Relaxed structures: Sr2H2ClBr

One point defect at a time was put into Sr2H2ClBr: H vacancy; Br interstitial. The perfect cell has 24 atoms. Its lattice was held, and the atoms relaxed.

A neutral Br interstitial in Sr2H2ClBr (P4mm), 24-atom cell, spin-polarized, relaxed in PBEsol (GPAW):
25
Lattice="-5.8127 0 -5.8127 5.8127 0 -5.8127 0 -7.0533 -5.8127" pbc="T T T"
Cl -0.086 -4.607 -14.618
H 4.322 -7.022 -13.076
Sr 0.085 -5.785 -11.808
Br -0.177 -2.617 -11.757
Cl 2.841 -4.635 -11.691
Cl -2.587 -5.681 -11.306
H 1.456 -7.022 -10.21
H 1.162 -0.068 -10.246
H -1.423 -7.028 -10.142
Br 2.972 -2.088 -9.075
Br -0.215 -4.737 -8.935
Br -3.038 -2.617 -8.896
Sr 2.882 -5.613 -8.801
Sr -0.097 -1.477 -8.816
Sr -3.089 -5.785 -8.634
H -1.527 -0.068 -7.557
H 1.343 -6.956 -7.377
H 1.36 -0.109 -7.36
Cl 1.9 -3.733 -6.819
Sr -3.163 -1.35 -6.069
Sr 2.845 -1.274 -5.874
Sr -0.082 -5.613 -5.837
Br -0.356 -2.088 -5.747
H 4.298 -0.009 -4.421
Sr -0.001 -1.304 -2.908
